Crystal record: Nb4W2Si3Ge (Immm)

Nb4W2Si3Ge was built from Nb2WSi2 (P4/mbm) by replacing 25% of the Si by Ge in an ordered pattern, then rearranging the Ge and Si atoms into a pattern of space group Immm.

The geometry is from r2SCAN (our DFT code, 500 eV cutoff) under symmetry constraints. Single-point runs followed with the hybrid HSE06 (our DFT code). Values from PBEsol (our DFT code) follow a separate relaxation.

Computing times, on virtual CPUs of a shared AMD EPYC server
Method | k-points | One run
r2SCAN (our DFT code) | 6×6×6 | 78 s on 2 CPUs
r2SCAN (GPAW) | 6×6×6 | not given
PBEsol (our DFT code) | 6×6×6 | 2.1 min on 1 CPU
r2SCAN+SOC (our DFT code) | 6×6×6 | 5.4 min on 6 CPUs
HSE06 (our DFT code) | 6×6×6 | 2.4 min on 16 CPUs
HISS (our DFT code) | 6×6×6 | 2.9 min on 16 CPUs
One run is the wall time to compute the 20-atom cell from scratch, at fixed geometry with those k-points, plus any analysis of its bands, orbitals and charges, which differs between methods.

HSE06 tends to make a metal's bands too wide and its moments too large, so a GGA is often nearer to measurement. The density of states is a broadened average over interpolated bands, and can be 20% or more from the value at the Fermi level itself. The k-mesh alone can make changes of about 3% in the density of states, so its trend here is hardly resolved.

data_Nb4W2Si3Ge
_symmetry_space_group_name_H-M 'Immm'
_symmetry_Int_Tables_number 71
_cell_length_a 7.094
_cell_length_b 9.343
_cell_length_c 9.354
_cell_angle_alpha 90
_cell_angle_beta 90
_cell_angle_gamma 90
loop_
_atom_site_label
_atom_site_fract_x
_atom_site_fract_y
_atom_site_fract_z
Ge1 0 0.1346 0
Si1 0.5 0.1295 0
Si2 0 0.5 0.1285
Si3 0 0 0.368
Nb1 0.2547 0.3332 0
Nb2 0.2546 0 0.1719
W1 0 0.252 0.2523

At 0 K, the machine-learned potential PET-MAD-S 1.6 finds no imaginary vibration at the zone centre.

Formation energy (eV/atom): r2SCAN gives −0.459, PBEsol gives −0.489
Volume per atom (Å³): r2SCAN gives 15.50, PBEsol gives 15.27
Density of states within 0.4 eV of E_F (states/eV per atom): r2SCAN gives 0.55, HSE06 gives 0.46, PBEsol gives 0.60

It has no band gap in r2SCAN, and the states at the Fermi level are mainly Nb d and W d. It has none in HSE06 or HISS either.